KLi2Sb (Amm2)

This crystal was built from CsLi2Sb (Cm) by replacing Cs by K.

Method
PBEsol: plane-wave DFT (VASP), gave the structure
HSE06: hybrid DFT (VASP), relaxed for itself
SevenNet-0: machine-learned potential, relaxed for itself
LMBJ: DFT with a model potential (VASP), at the PBEsol geometry

Computing times, on virtual CPUs of a shared Intel Xeon server
Method | k-points | One run
PBEsol (VASP) | 7×7×4 | 35 s on 1 CPU
LMBJ (VASP) | 7×7×4 | 1.8 min on 1 CPU
r2SCAN (VASP) | 7×7×4 | 2.1 min on 1 CPU
HSE06 (VASP) | 4×4×3 | 2.4 min on 2 CPUs
CAM-B3LYP (VASP) | 4×4×3 | 4.4 min on 4 CPUs
SevenNet-0 | n/a | under 1 s on 1 CPU
One run is the wall time to compute the 4-atom cell from scratch, at fixed geometry with those k-points, plus any analysis of its bands, orbitals and charges, which differs between methods. Semilocal runs correct the energies, forces and stresses of HSE06 (VASP) and CAM-B3LYP (VASP) for a coarse k-mesh, and a single run's time leaves them out.

A machine-learned potential finds that this structure, once disturbed, distorts and gains at least 28 meV per atom. Relaxed with PBEsol (GPAW) in place of PBEsol (VASP), this cell has a mean distance from the Cs site to its 2 nearest neighbours of 3.13 Å in place of 3.02 Å, so its geometry is uncertain. Spin-orbit coupling is left out of the properties listed below, though the crystal holds Sb. LMBJ is a local form of the modified Becke-Johnson model potential for band gaps. The HSE06 k-mesh is coarse, which can put its gap about 0.05 eV off. A review of the runs doubts the band gap and volume per atom from PBEsol (VASP) and LMBJ (VASP), as the cell's symmetry or starting geometry may have kept it from a lower structure.

Properties
Property | PBEsol | HSE06 | SevenNet-0 | LMBJ
Band gap (eV) | 0.66 | 1.19 | n/a | 1.78
Formation energy (eV/atom) | −0.510 | −0.603 | −0.523 | n/a
Volume per atom (Å³) | 29.09 | 29.57 | 28.77 | n/a
Harmonic-mean electron mass (m_e) | 0.201 | 0.237 | n/a | 0.322
Highest TO phonon at Γ (cm⁻¹) | 432 | n/a | 469 | n/a

In PBEsol the gap is nearly direct; the valence edge is mainly Sb p; the conduction edge is mainly Sb s and K s. In GPAW, PBEsol gives a volume per atom of 29.71 Å³. CAM-B3LYP typically makes a semiconductor's gap 2.5 eV too wide. The hybrid CAM-B3LYP in the program VASP disagrees on the band gap, giving 3.47 eV.

Stability
At 0 K, PBEsol finds a vibration that is very soft or unstable.

Structure
The crystal is orthorhombic (Amm2). Its primitive cell in extended XYZ format, in Å:
4
Lattice="4.0774 -2.3613 0.0257 4.0774 2.3613 0.0257 -0.0381 0 6.0421" pbc="T T T"
Li 0.075 0 3.015
Li 2.783 0 3.032
Sb 5.503 0 3.049
K 8.081 0 6.087